Relaxed structures: Ta5WTiC7

The amount of Nb in Ta5WTiC7 was varied, by putting it in place of one Ta atom (site 5 of 5) in cells of 56 and 14 atoms. In each cell the atoms and the lattice relaxed.

Ta5WTiC7 (R3m), relaxed in PBEsol:
{"group": "R3m", "cell": {"a": 3.119, "c": 53.346}, "sites": [["C", "3a", 0, 0, 0.0713], ["C", "3a", 0, 0, 0.2135], ["C", "3a", 0, 0, 0.3583], ["C", "3a", 0, 0, 0.4989], ["C", "3a", 0, 0, 0.6436], ["C", "3a", 0, 0, 0.7858], ["C", "3a", 0, 0, 0.9286], ["Ta", "3a", 0, 0, 0.0012], ["Ta", "3a", 0, 0, 0.2861], ["Ta", "3a", 0, 0, 0.4282], ["Ta", "3a", 0, 0, 0.5713], ["Ta", "3a", 0, 0, 0.8562], ["Ti", "3a", 0, 0, 0.7146], ["W", "3a", 0, 0, 0.1423]]}

Ta5WTiC7 (R3m), relaxed in r2SCAN+D3(BJ)-ATM:
{"group": "R3m", "cell": {"a": 3.129, "c": 53.537}, "sites": [["C", "3a", 0, 0, 0.0714], ["C", "3a", 0, 0, 0.2142], ["C", "3a", 0, 0, 0.3565], ["C", "3a", 0, 0, 0.501], ["C", "3a", 0, 0, 0.6419], ["C", "3a", 0, 0, 0.7865], ["C", "3a", 0, 0, 0.9285], ["Ta", "3a", 0, 0, 0.1438], ["Ta", "3a", 0, 0, 0.4287], ["Ta", "3a", 0, 0, 0.5716], ["Ta", "3a", 0, 0, 0.714], ["Ta", "3a", 0, 0, 0.9989], ["Ti", "3a", 0, 0, 0.2854], ["W", "3a", 0, 0, 0.8577]]}

Ta5WTiC7 (R3m), relaxed in HSE06:
{"group": "R3m", "cell": {"a": 3.122, "c": 53.509}, "sites": [["C", "3a", 0, 0, 0.0714], ["C", "3a", 0, 0, 0.2141], ["C", "3a", 0, 0, 0.3564], ["C", "3a", 0, 0, 0.5012], ["C", "3a", 0, 0, 0.6417], ["C", "3a", 0, 0, 0.7865], ["C", "3a", 0, 0, 0.9286], ["Ta", "3a", 0, 0, 0.1437], ["Ta", "3a", 0, 0, 0.4287], ["Ta", "3a", 0, 0, 0.5717], ["Ta", "3a", 0, 0, 0.7139], ["Ta", "3a", 0, 0, 0.9989], ["Ti", "3a", 0, 0, 0.2855], ["W", "3a", 0, 0, 0.8578]]}

Ta5WTiC7 (R3m), relaxed in HSEsol:
{"group": "R3m", "cell": {"a": 3.106, "c": 53.243}, "sites": [["C", "3a", 0, 0, 0.0713], ["C", "3a", 0, 0, 0.2135], ["C", "3a", 0, 0, 0.3584], ["C", "3a", 0, 0, 0.4987], ["C", "3a", 0, 0, 0.6436], ["C", "3a", 0, 0, 0.7859], ["C", "3a", 0, 0, 0.9287], ["Ta", "3a", 0, 0, 0.0012], ["Ta", "3a", 0, 0, 0.2861], ["Ta", "3a", 0, 0, 0.4283], ["Ta", "3a", 0, 0, 0.5713], ["Ta", "3a", 0, 0, 0.8564], ["Ti", "3a", 0, 0, 0.7145], ["W", "3a", 0, 0, 0.1421]]}

Nb substituting for Ta (site 5 of 5) in Ta5WTiC7 (R3m), 5% Nb, relaxed in r2SCAN (doubtful: the cells may differ in a second way, such as a distortion that only some of them made, so their differences needn't come from the stated change):
{"group": "R3m", "cell": {"a": 6.271, "c": 53.718}, "sites": [["C", "3a", 0, 0, 0.0714], ["C", "3a", 0, 0, 0.2131], ["C", "3a", 0, 0, 0.3564], ["C", "3a", 0, 0, 0.4991], ["C", "3a", 0, 0, 0.642], ["C", "3a", 0, 0, 0.7865], ["C", "3a", 0, 0, 0.9287], ["C", "9b", 0.0013, 0.5007, 0.9286], ["C", "9b", 0.0024, 0.5012, 0.7863], ["C", "9b", 0.0029, 0.5014, 0.0715], ["C", "9b", 0.1667, 0.3335, 0.9753], ["C", "9b", 0.1675, 0.3351, 0.8349], ["C", "9b", 0.1679, 0.3358, 0.6897], ["C", "9b", 0.1686, 0.3373, 0.548], ["Nb", "3a", 0, 0, 0.7139], ["Ta", "3a", 0, 0, 0.1447], ["Ta", "3a", 0, 0, 0.4288], ["Ta", "3a", 0, 0, 0.5724], ["Ta", "3a", 0, 0, 0.9988], ["Ta", "9b", 0.0013, 0.5006, 0.5716], ["Ta", "9b", 0.0026, 0.5013, 0.4285], ["Ta", "9b", 0.1667, 0.3334, 0.3323], ["Ta", "9b", 0.1668, 0.3336, 0.4766], ["Ta", "9b", 0.1675, 0.335, 0.0473], ["Ti", "3a", 0, 0, 0.2854], ["Ti", "9b", 0.1669, 0.3339, 0.6189], ["W", "3a", 0, 0, 0.856], ["W", "9b", 0.1816, 0.3633, 0.1915]]}

Nb substituting for Ta (site 5 of 5) in Ta5WTiC7 (R3m), 5% Nb, relaxed in r2SCAN+D3(BJ)-ATM (doubtful: the cells may differ in a second way, such as a distortion that only some of them made, so their differences needn't come from the stated change):
{"group": "R3m", "cell": {"a": 6.259, "c": 53.615}, "sites": [["C", "3a", 0, 0, 0.0714], ["C", "3a", 0, 0, 0.2131], ["C", "3a", 0, 0, 0.3564], ["C", "3a", 0, 0, 0.4991], ["C", "3a", 0, 0, 0.642], ["C", "3a", 0, 0, 0.7865], ["C", "3a", 0, 0, 0.9287], ["C", "9b", 0.0013, 0.5007, 0.9286], ["C", "9b", 0.0024, 0.5012, 0.7863], ["C", "9b", 0.0028, 0.5014, 0.0715], ["C", "9b", 0.1667, 0.3335, 0.9752], ["C", "9b", 0.1676, 0.3352, 0.8349], ["C", "9b", 0.1679, 0.3358, 0.6897], ["C", "9b", 0.1687, 0.3373, 0.5481], ["Nb", "3a", 0, 0, 0.7139], ["Ta", "3a", 0, 0, 0.1447], ["Ta", "3a", 0, 0, 0.4288], ["Ta", "3a", 0, 0, 0.5724], ["Ta", "3a", 0, 0, 0.9988], ["Ta", "9b", 0.0012, 0.5006, 0.5717], ["Ta", "9b", 0.0025, 0.5013, 0.4285], ["Ta", "9b", 0.1667, 0.3334, 0.3323], ["Ta", "9b", 0.1668, 0.3336, 0.4766], ["Ta", "9b", 0.1675, 0.335, 0.0473], ["Ti", "3a", 0, 0, 0.2854], ["Ti", "9b", 0.1669, 0.3339, 0.6189], ["W", "3a", 0, 0, 0.8561], ["W", "9b", 0.1814, 0.3629, 0.1914]]}

Nb substituting for Ta (site 5 of 5) in Ta5WTiC7 (R3m), 20% Nb, relaxed in r2SCAN:
14
Lattice="1.5685 2.7166 0 -1.5685 2.7166 0 0 -1.8111 17.8946" pbc="T T T"
C 0 1.811 1.22
Nb 0 3.622 2.541
C 0 0 3.86
Ta 0 1.811 5.12
C 0 3.622 6.438
Ta 0 0 7.729
C 0 1.811 9.005
W 0 3.622 10.249
C 0 0 11.495
Ta 0 1.811 12.792
C 0 3.622 14.051
Ti 0 0 15.315
C 0 1.811 16.56
Ta 0 3.622 17.834

Nb substituting for Ta (site 5 of 5) in Ta5WTiC7 (R3m), 20% Nb, relaxed in PBEsol:
14
Lattice="1.5597 2.7016 0 -1.5597 2.7016 0 0 -1.801 17.7904" pbc="T T T"
C 0 1.801 1.214
Nb 0 3.602 2.522
C 0 0 3.827
Ta 0 1.801 5.088
C 0 3.602 6.396
Ta 0 0 7.68
C 0 1.801 8.958
W 0 3.602 10.193
C 0 0 11.431
Ta 0 1.801 12.725
C 0 3.602 13.983
Ti 0 0 15.228
C 0 1.801 16.457
Ta 0 3.602 17.727

Nb substituting for Ta (site 5 of 5) in Ta5WTiC7 (R3m), 20% Nb, relaxed in r2SCAN+D3(BJ)-ATM:
14
Lattice="1.5655 2.7114 0 -1.5655 2.7114 0 0 -1.8076 17.8606" pbc="T T T"
C 0 1.808 1.217
Nb 0 3.615 2.535
C 0 0 3.851
Ta 0 1.808 5.11
C 0 3.615 6.425
Ta 0 0 7.714
C 0 1.808 8.989
W 0 3.615 10.231
C 0 0 11.475
Ta 0 1.808 12.769
C 0 3.615 14.027
Ti 0 0 15.286
C 0 1.808 16.527
Ta 0 3.615 17.8

Nb substituting for Ta (site 5 of 5) in Ta5WTiC7 (R3m), 20% Nb, relaxed in HSE06:
14
Lattice="1.5607 2.7033 0 -1.5607 2.7033 0 0 -1.8022 17.8467" pbc="T T T"
C 0 1.802 1.221
Nb 0 3.604 2.528
C 0 0 3.837
Ta 0 1.802 5.1
C 0 3.604 6.414
Ta 0 0 7.696
C 0 1.802 8.992
W 0 3.604 10.232
C 0 0 11.461
Ta 0 1.802 12.764
C 0 3.604 14.027
Ti 0 0 15.279
C 0 1.802 16.508
Ta 0 3.604 17.791

Nb substituting for Ta (site 5 of 5) in Ta5WTiC7 (R3m), 20% Nb, relaxed in HSEsol:
14
Lattice="1.5528 2.6896 0 -1.5528 2.6896 0 0 -1.7931 17.7585" pbc="T T T"
C 0 1.793 1.213
Nb 0 3.586 2.515
C 0 0 3.816
Ta 0 1.793 5.075
C 0 3.586 6.383
Ta 0 0 7.657
C 0 1.793 8.949
W 0 3.586 10.184
C 0 0 11.405
Ta 0 1.793 12.702
C 0 3.586 13.961
Ti 0 0 15.204
C 0 1.793 16.423
Ta 0 3.586 17.7
